Relaxed structures: CaBiS2F

Sheets with different numbers of (001) layers were taken from layered CaBiS2F, stacked as in the bulk. Each sheet stands free in vacuum, and its atoms and in-plane lattice relaxed.

A sheet of CaBiS2F (P4/nmm), 1 layer, relaxed in PBE+D3(BJ) (Quantum ESPRESSO):
10
Lattice="3.9138 0 0 0 3.9138 0 0 0 23.816" pbc="T T F"
S 0 1.957 6.487
Bi 1.957 0 6.91
S 1.957 0 9.404
Ca 0 1.957 10.577
F 0 0 11.908
F 1.957 1.957 11.908
Ca 1.957 0 13.239
S 0 1.957 14.412
Bi 0 1.957 16.906
S 1.957 0 17.329

A sheet of CaBiS2F (P4/nmm), 2 layers, relaxed in PBE+D3(BJ) (Quantum ESPRESSO):
20
Lattice="3.918 0 0 0 3.918 0 0 0 37.5453" pbc="T T F"
S 0 1.959 6.484
Bi 1.959 0 6.899
S 1.959 0 9.392
Ca 0 1.959 10.565
F 0 0 11.893
F 1.959 1.959 11.893
Ca 1.959 0 13.22
S 0 1.959 14.405
Bi 0 1.959 16.914
S 1.959 0 17.318
S 0 1.959 20.227
Bi 1.959 0 20.632
S 1.959 0 23.14
Ca 0 1.959 24.325
F 0 0 25.652
F 1.959 1.959 25.652
Ca 1.959 0 26.981
S 0 1.959 28.153
Bi 0 1.959 30.646
S 1.959 0 31.061
